Ag10CoNi (I4/mmm)

Ag10CoNi was built from Pt5Ni (P4/mmm) by replacing Pt by Ir, then replacing 50% of the Ni by Co in an ordered pattern, then replacing Ir by Ag.

We optimised the atoms and lattice with plane-wave r2SCAN in our DFT code, keeping the symmetry. We then ran PBEsol+SOC (VASP) on the result. For comparison we relaxed it with PBEsol (our DFT code).

Computing times, on virtual CPUs of a shared AMD EPYC server
Method | k-points | One run
r2SCAN (our DFT code) | 8×8×8 | 2.7 min on 2 CPUs
PBEsol (our DFT code) | 8×8×8 | 90 s on 2 CPUs
PBEsol+SOC (VASP) | 8×8×8 | not given
r2SCAN (our DFT code, second run) | 8×8×8 | 1.7 min on 2 CPUs
PBEsol+DMFT (w2dynamics) | 8×8×8 | not given
One run is the wall time to compute the 12-atom cell from scratch, at fixed geometry with those k-points, plus any analysis of its bands, orbitals and charges, which differs between methods. DMFT's k-points and times are for primitive cells, which can have fewer atoms, and one run covers its bands and all the iterations of its loop.

r2SCAN tends to overstate a metal's moments. Bulk Ag10CoNi was computed with parallel spins. At its relaxed geometry under PBEsol, the lower of two antiparallel starts ends within 15 meV per magnetic atom, so the true order is left open.

The crystal is tetragonal (I4/mmm). Its primitive cell in extended XYZ format, in Å:
12
Lattice="-2.873 2.873 0 -2.873 -2.873 0 2.873 0 11.8133" pbc="T T T"
Co 0 0 0
Ni -2.873 0 0
Ag -1.436 -1.436 5.907
Ag -1.436 1.436 5.907
Ag 0 0 3.833
Ag -2.873 0 3.829
Ag 0 0 7.984
Ag -2.873 0 7.98
Ag -1.436 -1.436 1.754
Ag -1.436 1.436 1.754
Ag -1.436 -1.436 10.06
Ag -1.436 1.436 10.06

At 0 K, r2SCAN finds no imaginary vibration at the zone centre, though the machine-learned potential PET-OMat-S finds it unstable, with imaginary vibration in a supercell of 48 atoms (down to 33i cm⁻¹). In r2SCAN it is unstable against its elements.

Method | Formation energy (eV/atom) | Spin moment per atom (μB) | Volume per atom (Å³) | Bulk modulus (GPa)
r2SCAN | 0.127 | 0.18 | 16.25 | n/a
PBEsol | 0.148 | 0.16 | 15.64 | 129
PBEsol+SOC | n/a | 0.16 | n/a | n/a

It has no band gap in r2SCAN. The machine-learned potential PET-OMat-S disagrees on the bulk modulus, giving 95 GPa. Dynamical mean-field theory (PBEsol+DMFT in w2dynamics; U = 7.3 eV and J = 0.88 eV on Co d; U = 8.5 eV and J = 0.93 eV on Ni d) describes the paramagnet at 600 K. Such results depend on U and J. The paramagnet is a metal whose carriers scatter off the localised d electrons of Co, so no mass enhancement is given. It has unscreened d moments of up to 1.8 μB.